Relaxed structures: PbTiO2S

In PbTiO2S, every Pb atom was replaced by Ca or Ba. Each began in the structure of PbTiO2S, and the atoms and the lattice relaxed within its symmetry.

CaTiO2S (P4/mmm), unstable to distortion according to a learned potential, relaxed in r2SCAN (VASP):
{"group": "P4/mmm", "cell": {"a": 3.872, "c": 4.922}, "sites": [["Ca", "1a", 0, 0, 0], ["O", "2e", 0, 0.5, 0.5], ["S", "1c", 0.5, 0.5, 0], ["Ti", "1d", 0.5, 0.5, 0.5]]}

BaTiO2S (P4/mmm), unstable to distortion according to a learned potential, relaxed in PBE (VASP):
{"group": "P4/mmm", "cell": {"a": 4.119, "c": 4.839}, "sites": [["Ba", "1a", 0, 0, 0], ["O", "2e", 0, 0.5, 0.5], ["S", "1c", 0.5, 0.5, 0], ["Ti", "1d", 0.5, 0.5, 0.5]]}

BaTiO2S (P4/mmm), held on the lattice of PbTiO2S, relaxed in r2SCAN (VASP):
{"group": "P4/mmm", "cell": {"a": 3.947, "c": 4.944}, "sites": [["Ba", "1a", 0, 0, 0], ["O", "2e", 0, 0.5, 0.5], ["S", "1c", 0.5, 0.5, 0], ["Ti", "1d", 0.5, 0.5, 0.5]]}

BaTiO2S (P4/mmm), held on the lattice of PbTiO2S, relaxed in PBE (VASP):
{"group": "P4/mmm", "cell": {"a": 3.969, "c": 4.988}, "sites": [["Ba", "1a", 0, 0, 0], ["O", "2e", 0, 0.5, 0.5], ["S", "1c", 0.5, 0.5, 0], ["Ti", "1d", 0.5, 0.5, 0.5]]}
